Hexagonal Al2SbI from first principles

This crystal was derived from Ga2SbI (P-6m2; itself made from GaSe by substitution) by replacing Ga by Al.

The geometry is from rev-vdW-DF2 (VASP, 450 eV cutoff) under symmetry constraints.

Computing times, on virtual CPUs of a shared server
Method | k-points | One run
rev-vdW-DF2 (VASP) | 10×10×2 | 1.8 min on 4 CPUs
r2SCAN+rVV10 (VASP) | 10×10×2 | 20 min on 2 CPUs
One run is the wall time to compute the 8-atom cell from scratch, at fixed geometry with those k-points, plus any analysis of its bands, orbitals and charges, which differs between methods.

A machine-learned potential finds that this structure, once disturbed, distorts and gains at least 221 meV per atom. The density of states is a broadened average over interpolated bands, and can be 20% or more from the value at the Fermi level itself. The formation energy's elemental references include the I2 molecule.

The crystal is hexagonal (P-6m2). Its primitive cell in fractional coordinates:
a, b, c = 3.946, 3.946, 19.716 Å; α, β, γ = 90°, 90°, 120°
Al 0 0 0.9342
Al 0.3333 0.6667 0.4026
Al 0.3333 0.6667 0.5974
Al 0 0 0.0658
Sb 0.3333 0.6667 0.859
Sb 0.3333 0.6667 0.141
I 0 0 0.3061
I 0 0 0.6939

Method | Formation energy (eV/atom) | Volume per atom (Å³) | Density of states at E_F (states/eV per atom)
rev-vdW-DF2 | 0.056 | 33.24 | 0.40

It has no band gap in rev-vdW-DF2.

In rev-vdW-DF2 it is unstable against its elements.